Relaxed structures: MgCe

One point defect at a time was put into MgCe: Mg vacancy; Mg-on-Ce antisite. The perfect cell has 32 atoms. Its lattice was held, and the atoms relaxed.

MgCe (Pm-3m), spin-polarized, relaxed in PBEsol:
{"group": "Pm-3m", "cell": {"a": 3.77}, "sites": [["Ce", "1a", 0, 0, 0], ["Mg", "1b", 0.5, 0.5, 0.5]]}

A neutral Mg vacancy in MgCe (Pm-3m), 32-atom cell, spin-polarized, relaxed in PBEsol:
{"group": "Fm-3m", "cell": {"a": 15.08}, "sites": [["Ce", "32f", 0.1143, 0.1143, 0.1143], ["Ce", "32f", 0.1267, 0.1267, 0.3733], ["Mg", "4b", 0, 0, 0.5], ["Mg", "8c", 0.25, 0.25, 0.25], ["Mg", "24d", 0, 0.25, 0.25], ["Mg", "24e", 0, 0, 0.2581]]}

A neutral Mg-on-Ce antisite in MgCe (Pm-3m), 32-atom cell, spin-polarized, relaxed in PBEsol (doubtful):
{"group": "Fm-3m", "cell": {"a": 15.08}, "sites": [["Ce", "4b", 0, 0, 0.5], ["Ce", "8c", 0.25, 0.25, 0.25], ["Ce", "24d", 0, 0.25, 0.25], ["Ce", "24e", 0, 0, 0.2482], ["Mg", "4a", 0, 0, 0], ["Mg", "32f", 0.122, 0.122, 0.122], ["Mg", "32f", 0.1243, 0.1243, 0.3757]]}
